Cubic AgRhCuSi from first principles

AgRhCuSi was modelled from IrRhCuSi (F-43m) by replacing Ir by Ag.

Structure relaxed by r2SCAN in our DFT code. Relaxed separately: the hybrid HSE06 (our DFT code).

Computing times, on virtual CPUs of a shared AMD EPYC server
Method | k-points | One run
r2SCAN (our DFT code) | 12×12×12 | 31 s on 1 CPU
r2SCAN (VASP) | 12×12×12 | not given
r2SCAN+SOC (our DFT code) | 12×12×12 | 48 s on 1 CPU
r2SCAN-L (VASP) | 12×12×12 | not given
HSE06 (our DFT code) | 10×10×10 | 27 s on 6 CPUs
RPA@r2SCAN (VASP) | n/a | not given
One run is the wall time to compute the 4-atom cell from scratch, at fixed geometry with those k-points, plus any analysis of its bands, orbitals and charges, which differs between methods. The RPA's time for a cell covers about twenty starts of its program, on the primitive cell and several k-meshes, which count as one run.

The plasma energy is the unscreened one, from the bands' slopes on the Fermi surface, which was sampled on a fine grid of its own, and not on the k-mesh. It is not the plasmon's energy, which is shifted by transitions between bands. Among metals that have been measured, Drude fits to optical data mostly come within 10% of such values for simple and noble metals. They are up to about 40% lower for transition metals and their compounds, and lower still for strongly correlated ones. The product ρλ of resistivity and mean free path follows from the Fermi surface alone, which was sampled on a fine grid of its own, and not on the k-mesh. It assumes one mean free path λ for all electrons, and gives neither ρ nor λ by itself. The smaller it is, the less resistivity a thin film's or wire's surfaces add. As a guide to real films it is rough: among metals that have been measured, fits to resistivity against thickness match it for some, and are larger for most, at times tenfold. HSE06 tends to make a metal's bands too wide and its moments too large, so a GGA is often nearer to measurement.

The crystal is cubic (F-43m). Its primitive cell in extended XYZ format, in Å:
4
Lattice="0 2.9997 2.9997 2.9997 0 2.9997 2.9997 2.9997 0" pbc="T T T"
Si 1.5 1.5 1.5
Cu 4.499 4.499 4.499
Rh 0 0 0
Ag 3 3 3

At 0 K, PBEsol in our DFT code finds an imaginary vibration in a supercell of 256 atoms, which may only come from too few k-points, though HSE06 finds no imaginary vibration at the zone centre. The RPA's numerical error is about 5 meV per atom in a crystal with a clear gap and 15 in one without, or at times three times that, so it doesn't resolve smaller differences. In RPA@r2SCAN (VASP), at the r2SCAN geometry, this crystal's formation energy from the elements is −0.059 eV/atom.

Formation energy (eV/atom): r2SCAN gives −0.078, HSE06 gives −0.154
Volume per atom (Å³): r2SCAN gives 13.50, HSE06 gives 13.55
Drude plasma energy (mean over directions), in eV: r2SCAN gives 7.37
Resistivity times mean free path, ρλ (mean over directions), in 10⁻¹⁶ Ω m²: r2SCAN gives 7.57

It has no band gap in r2SCAN. It has none in HSE06 either.